Relaxed structures: Pd2AuCuSn4

In Pd2AuCuSn4, every Cu atom was replaced by Co, Ni or Ag. Each began in the structure of Pd2AuCuSn4, and the atoms and the lattice relaxed within its symmetry.

Pd2AuCuSn4 (P-3m1), relaxed in mBEEF (VASP):
{"group": "P-3m1", "cell": {"a": 4.121, "c": 10.817}, "sites": [["Au", "1b", 0, 0, 0.5], ["Cu", "1a", 0, 0, 0], ["Pd", "2c", 0, 0, 0.2409], ["Sn", "2d", "1/3", "2/3", 0.1181], ["Sn", "2d", "1/3", "2/3", 0.6373]]}

Pd2AuCuSn4 (P-3m1), relaxed in HSE06 (our DFT code):
{"group": "P-3m1", "cell": {"a": 4.123, "c": 11.042}, "sites": [["Au", "1b", 0, 0, 0.5], ["Cu", "1a", 0, 0, 0], ["Pd", "2c", 0, 0, 0.2413], ["Sn", "2d", "1/3", "2/3", 0.118], ["Sn", "2d", "1/3", "2/3", 0.6379]]}

Pd2AuCoSn4 (P-3m1), relaxed in PBEsol (our DFT code):
{"group": "P-3m1", "cell": {"a": 4.088, "c": 10.764}, "sites": [["Au", "1b", 0, 0, 0.5], ["Co", "1a", 0, 0, 0], ["Pd", "2c", 0, 0, 0.2398], ["Sn", "2d", "1/3", "2/3", 0.1055], ["Sn", "2d", "1/3", "2/3", 0.641]]}

Pd2AuCoSn4 (P-3m1), relaxed in mBEEF (VASP):
{"group": "P-3m1", "cell": {"a": 4.092, "c": 10.693}, "sites": [["Au", "1b", 0, 0, 0.5], ["Co", "1a", 0, 0, 0], ["Pd", "2c", 0, 0, 0.2415], ["Sn", "2d", "1/3", "2/3", 0.1059], ["Sn", "2d", "1/3", "2/3", 0.6402]]}

Pd2AuNiSn4 (P-3m1), relaxed in PBEsol (our DFT code):
{"group": "P-3m1", "cell": {"a": 4.068, "c": 10.927}, "sites": [["Au", "1b", 0, 0, 0.5], ["Ni", "1a", 0, 0, 0], ["Pd", "2c", 0, 0, 0.2379], ["Sn", "2d", "1/3", "2/3", 0.1078], ["Sn", "2d", "1/3", "2/3", 0.6398]]}

Pd2AuNiSn4 (P-3m1), relaxed in mBEEF (VASP):
{"group": "P-3m1", "cell": {"a": 4.062, "c": 10.925}, "sites": [["Au", "1b", 0, 0, 0.5], ["Ni", "1a", 0, 0, 0], ["Pd", "2c", 0, 0, 0.2385], ["Sn", "2d", "1/3", "2/3", 0.1084], ["Sn", "2d", "1/3", "2/3", 0.6391]]}

Pd2AuAgSn4 (P-3m1), relaxed in r2SCAN (our DFT code):
{"group": "P-3m1", "cell": {"a": 4.183, "c": 11.312}, "sites": [["Ag", "1a", 0, 0, 0], ["Au", "1b", 0, 0, 0.5], ["Pd", "2c", 0, 0, 0.2496], ["Sn", "2d", "1/3", "2/3", 0.137], ["Sn", "2d", "1/3", "2/3", 0.6319]]}

Pd2AuAgSn4 (P-3m1), relaxed in PBEsol (our DFT code):
{"group": "P-3m1", "cell": {"a": 4.16, "c": 11.19}, "sites": [["Ag", "1a", 0, 0, 0], ["Au", "1b", 0, 0, 0.5], ["Pd", "2c", 0, 0, 0.2495], ["Sn", "2d", "1/3", "2/3", 0.1354], ["Sn", "2d", "1/3", "2/3", 0.6323]]}

Pd2AuAgSn4 (P-3m1), relaxed in mBEEF (VASP):
{"group": "P-3m1", "cell": {"a": 4.159, "c": 11.185}, "sites": [["Ag", "1a", 0, 0, 0], ["Au", "1b", 0, 0, 0.5], ["Pd", "2c", 0, 0, 0.2506], ["Sn", "2d", "1/3", "2/3", 0.1375], ["Sn", "2d", "1/3", "2/3", 0.631]]}

Pd2AuAgSn4 (P-3m1), relaxed in HSE06 (our DFT code):
{"group": "P-3m1", "cell": {"a": 4.156, "c": 11.443}, "sites": [["Ag", "1a", 0, 0, 0], ["Au", "1b", 0, 0, 0.5], ["Pd", "2c", 0, 0, 0.2505], ["Sn", "2d", "1/3", "2/3", 0.1387], ["Sn", "2d", "1/3", "2/3", 0.6325]]}

Pd2AuAgSn4 (P-3m1), held on the lattice of Pd2AuCuSn4, relaxed in r2SCAN (our DFT code):
{"group": "P-3m1", "cell": {"a": 4.139, "c": 10.951}, "sites": [["Ag", "1a", 0, 0, 0], ["Au", "1b", 0, 0, 0.5], ["Pd", "2c", 0, 0, 0.2494], ["Sn", "2d", "1/3", "2/3", 0.1351], ["Sn", "2d", "1/3", "2/3", 0.6325]]}

Pd2AuAgSn4 (P-3m1), held on the lattice of Pd2AuCuSn4, relaxed in PBEsol (our DFT code):
{"group": "P-3m1", "cell": {"a": 4.121, "c": 10.852}, "sites": [["Ag", "1a", 0, 0, 0], ["Au", "1b", 0, 0, 0.5], ["Pd", "2c", 0, 0, 0.2494], ["Sn", "2d", "1/3", "2/3", 0.1339], ["Sn", "2d", "1/3", "2/3", 0.6327]]}

Pd2AuAgSn4 (P-3m1), held on the lattice of Pd2AuCuSn4, relaxed in mBEEF (VASP):
{"group": "P-3m1", "cell": {"a": 4.12, "c": 10.819}, "sites": [["Ag", "1a", 0, 0, 0], ["Au", "1b", 0, 0, 0.5], ["Pd", "2c", 0, 0, 0.2502], ["Sn", "2d", "1/3", "2/3", 0.1356], ["Sn", "2d", "1/3", "2/3", 0.6317]]}
